Computed properties of La4Tl2O (I4/mmm)

This crystal was built from La4In2O (I4/mmm) by replacing In by Tl.

Structure relaxed by r2SCAN in our DFT code. Relaxed separately: the hybrid HSE06 (our DFT code) and PBEsol (our DFT code).

Computing times, on virtual CPUs of a shared AMD EPYC server
Method | k-points | One run
r2SCAN (our DFT code) | 8×8×8 | 79 s on 1 CPU
PBEsol (our DFT code) | 8×8×8 | 40 s on 1 CPU
mBEEF (VASP) | 8×8×8 | not given
r2SCAN+D3(BJ)-ATM (our DFT code) | 8×8×8 | 44 s on 1 CPU
HSE06 (our DFT code) | 7×7×7 | 36 s on 8 CPUs
One run is the wall time to compute the 7-atom cell from scratch, at fixed geometry with those k-points, plus any analysis of its bands, orbitals and charges, which differs between methods.

HSE06 tends to make a metal's bands too wide and its moments too large, so a GGA is often nearer to measurement. The density of states is a broadened average over interpolated bands, and can be 20% or more from the value at the Fermi level itself.

The crystal is tetragonal (I4/mmm). Its primitive cell in JSON:
{"lattice_angstrom": [[0.0, -4.9175, 0.0], [-4.9175, 0.0, 0.0], [2.4587, -2.4587, -8.7122]], "species": ["O", "Tl", "Tl", "La", "La", "La", "La"], "fractional": [[0.0, 0.0, 0.0], [0.362, 0.638, 0.2759], [0.638, 0.362, 0.7241], [0.5, 0.0, 0.0], [0.0, 0.5, 0.0], [0.1767, 0.8233, 0.6466], [0.8233, 0.1767, 0.3534]]}

Formation energy (eV/atom): r2SCAN gives −1.213, HSE06 gives −1.168, PBEsol gives −1.074
Volume per atom (Å³): r2SCAN gives 30.10, HSE06 gives 30.07, PBEsol gives 28.73
Bulk modulus (GPa): r2SCAN gives 59, HSE06 gives 59, PBEsol gives 59
Density of states at E_F (states/eV per atom): r2SCAN gives 0.57, HSE06 gives 0.37, PBEsol gives 0.83
Shear modulus (GPa): r2SCAN gives 27, HSE06 gives 31, PBEsol gives 20
Debye temperature from elasticity (K): r2SCAN gives 201, HSE06 gives 212, PBEsol gives 173

It has no band gap in r2SCAN, and the states at the Fermi level are mainly La d. It has none in HSE06 either.

At 0 K, PBEsol finds no imaginary vibration at the zone centre, though HSE06 finds a vibration that is very soft or unstable.